Relaxed structures: Co2AuSn

Biaxial strain was applied to Co2AuSn in the (100) plane. Positive strain is tensile. Indices refer to the conventional cell of the ordered crystal (P4/mmm). On the tetragonal axes of the simpler crystal in which Sn and Au aren't told apart, (100) is of the type {110}. The atoms and the rest of the lattice relaxed, so that the only stress is the imposed one.

Co2AuSn (P4/mmm), spin-polarized, relaxed in LDA (VASP):
{"group": "P4/mmm", "cell": {"a": 3.971, "c": 3.468}, "sites": [["Au", "1c", 0.5, 0.5, 0], ["Co", "2e", 0, 0.5, 0.5], ["Sn", "1a", 0, 0, 0]]}

Co2AuSn (P4/mmm), spin-polarized, relaxed in r2SCAN (VASP) (doubtful):
{"group": "P4/mmm", "cell": {"a": 3.91, "c": 3.964}, "sites": [["Au", "1c", 0.5, 0.5, 0], ["Co", "2e", 0, 0.5, 0.5], ["Sn", "1a", 0, 0, 0]]}

Co2AuSn (P4/mmm), -2% biaxial strain in the (100) plane, spin-polarized, relaxed in PBEsol (our DFT code):
{"group": "Pmmm", "cell": {"a": 3.45, "b": 3.913, "c": 4.067}, "sites": [["Au", "1g", 0, 0.5, 0.5], ["Co", "1d", 0.5, 0, 0.5], ["Co", "1f", 0.5, 0.5, 0], ["Sn", "1a", 0, 0, 0]]}

Co2AuSn (P4/mmm), -2% biaxial strain in the (100) plane, spin-polarized, relaxed in LDA (VASP):
{"group": "Pmmm", "cell": {"a": 3.398, "b": 3.891, "c": 4.048}, "sites": [["Au", "1g", 0, 0.5, 0.5], ["Co", "1d", 0.5, 0, 0.5], ["Co", "1f", 0.5, 0.5, 0], ["Sn", "1a", 0, 0, 0]]}

Co2AuSn (P4/mmm), -1% biaxial strain in the (100) plane, spin-polarized, relaxed in PBEsol (our DFT code):
{"group": "Pmmm", "cell": {"a": 3.485, "b": 3.953, "c": 4.03}, "sites": [["Au", "1g", 0, 0.5, 0.5], ["Co", "1d", 0.5, 0, 0.5], ["Co", "1f", 0.5, 0.5, 0], ["Sn", "1a", 0, 0, 0]]}

Co2AuSn (P4/mmm), -1% biaxial strain in the (100) plane, spin-polarized, relaxed in LDA (VASP):
{"group": "Pmmm", "cell": {"a": 3.433, "b": 3.931, "c": 4.009}, "sites": [["Au", "1g", 0, 0.5, 0.5], ["Co", "1d", 0.5, 0, 0.5], ["Co", "1f", 0.5, 0.5, 0], ["Sn", "1a", 0, 0, 0]]}

Co2AuSn (P4/mmm), +1% biaxial strain in the (100) plane, spin-polarized, relaxed in PBEsol (our DFT code):
{"group": "Pmmm", "cell": {"a": 3.556, "b": 3.957, "c": 4.033}, "sites": [["Au", "1g", 0, 0.5, 0.5], ["Co", "1d", 0.5, 0, 0.5], ["Co", "1f", 0.5, 0.5, 0], ["Sn", "1a", 0, 0, 0]]}

Co2AuSn (P4/mmm), +1% biaxial strain in the (100) plane, spin-polarized, relaxed in LDA (VASP):
{"group": "Pmmm", "cell": {"a": 3.502, "b": 3.933, "c": 4.011}, "sites": [["Au", "1g", 0, 0.5, 0.5], ["Co", "1d", 0.5, 0, 0.5], ["Co", "1f", 0.5, 0.5, 0], ["Sn", "1a", 0, 0, 0]]}

Co2AuSn (P4/mmm), +2% biaxial strain in the (100) plane, spin-polarized, relaxed in PBEsol (our DFT code):
{"group": "Pmmm", "cell": {"a": 3.591, "b": 3.92, "c": 4.073}, "sites": [["Au", "1g", 0, 0.5, 0.5], ["Co", "1d", 0.5, 0, 0.5], ["Co", "1f", 0.5, 0.5, 0], ["Sn", "1a", 0, 0, 0]]}

Co2AuSn (P4/mmm), +2% biaxial strain in the (100) plane, spin-polarized, relaxed in LDA (VASP):
{"group": "Pmmm", "cell": {"a": 3.537, "b": 3.896, "c": 4.05}, "sites": [["Au", "1g", 0, 0.5, 0.5], ["Co", "1d", 0.5, 0, 0.5], ["Co", "1f", 0.5, 0.5, 0], ["Sn", "1a", 0, 0, 0]]}

Co2AuSn (P4/mmm), +2% biaxial strain in the (100) plane, spin-polarized, relaxed in r2SCAN (VASP) (doubtful):
{"group": "Pmmm", "cell": {"a": 3.824, "b": 3.988, "c": 4.043}, "sites": [["Au", "1f", 0.5, 0.5, 0], ["Co", "1d", 0.5, 0, 0.5], ["Co", "1g", 0, 0.5, 0.5], ["Sn", "1a", 0, 0, 0]]}

Co2AuSn (P4/mmm), +2% biaxial strain in the (100) plane, other dimensions held, spin-polarized, relaxed in PBEsol (our DFT code):
{"group": "Pmmm", "cell": {"a": 3.591, "b": 3.993, "c": 4.073}, "sites": [["Au", "1g", 0, 0.5, 0.5], ["Co", "1d", 0.5, 0, 0.5], ["Co", "1f", 0.5, 0.5, 0], ["Sn", "1a", 0, 0, 0]]}

Co2AuSn (P4/mmm), +2% biaxial strain in the (100) plane, other dimensions held, spin-polarized, relaxed in LDA (VASP):
{"group": "Pmmm", "cell": {"a": 3.537, "b": 3.971, "c": 4.05}, "sites": [["Au", "1g", 0, 0.5, 0.5], ["Co", "1d", 0.5, 0, 0.5], ["Co", "1f", 0.5, 0.5, 0], ["Sn", "1a", 0, 0, 0]]}
